Trigonal HfGeN2 from first principles

This crystal was modelled from HfZrN2 (R3m; itself made from HfN by substitution) by replacing Zr by Ge.

Method
The geometry is from PBEsol (our DFT code, 420 eV cutoff) under symmetry constraints. Single-point runs followed with the hybrid HSE06 (our DFT code) and r2SCAN (our DFT code). Values from the machine-learned potential PET-OMat-S follow a separate relaxation.

Computing times, on virtual CPUs of a shared Intel Xeon (Granite Rapids) server
Method | k-points | One run
PBEsol (our DFT code) | 13×13×13 | 2.2 min on 1 CPU
r2SCAN (our DFT code) | 13×13×13 | 2.1 min on 1 CPU
HSE06 (our DFT code) | 7×7×7 | 2.1 min on 2 CPUs
PET-OMat-S | n/a | under 1 s on 1 CPU
One run is the wall time to compute the 4-atom cell from scratch, at fixed geometry with those k-points, plus any analysis of its bands, orbitals and charges, which differs between methods.

A machine-learned potential finds that this structure, once disturbed, distorts and gains at least 138 meV per atom. In PBEsol, the conduction edge lies off the points of symmetry and was only roughly located, which at times puts the electron mass 10% or more off. In PBEsol, the valence edge lies off the points of symmetry and was only roughly located, which at times puts the hole mass 10% or more off.

Properties
Property | Method and value
Band gap (eV) | PBEsol gives 0.36, HSE06 gives 1.07, r2SCAN gives 0.69
Formation energy (eV/atom) | PBEsol gives −0.574, PET-OMat-S gives −0.508
Volume per atom (Å³) | PBEsol gives 13.04, PET-OMat-S gives 13.38
Bulk modulus (GPa) | PBEsol gives 165, PET-OMat-S gives 134
Harmonic-mean electron mass (m_e) | PBEsol gives 0.535
Harmonic-mean hole mass (m_e) | PBEsol gives 0.58
Shear modulus (GPa) | PBEsol gives 48, PET-OMat-S gives 66
Debye temperature from elasticity (K) | PBEsol gives 331, PET-OMat-S gives 387

In PBEsol the gap is indirect; the valence edge is mainly N p and Hf d. In VASP, PBEsol gives a formation energy of −0.635 eV/atom.

Stability
At 0 K, PBEsol finds no imaginary vibration at the zone centre, though PET-OMat-S finds it unstable, with imaginary vibration in a supercell of 16 atoms (down to 183i cm⁻¹).

Structure
The crystal is trigonal, R3m (No. 160, hexagonal axes), with a = 3.505 Å, c = 14.703 Å. Its sites are N 3a (0, 0, 0.6439), 3a (0, 0, 0.1178); Ge 3a (0, 0, 0.9848); Hf 3a (0, 0, 0.5035). Hf has 4 N at 2.07 to 2.17 Å; Ge has 4 N at 1.96 to 2.03 Å.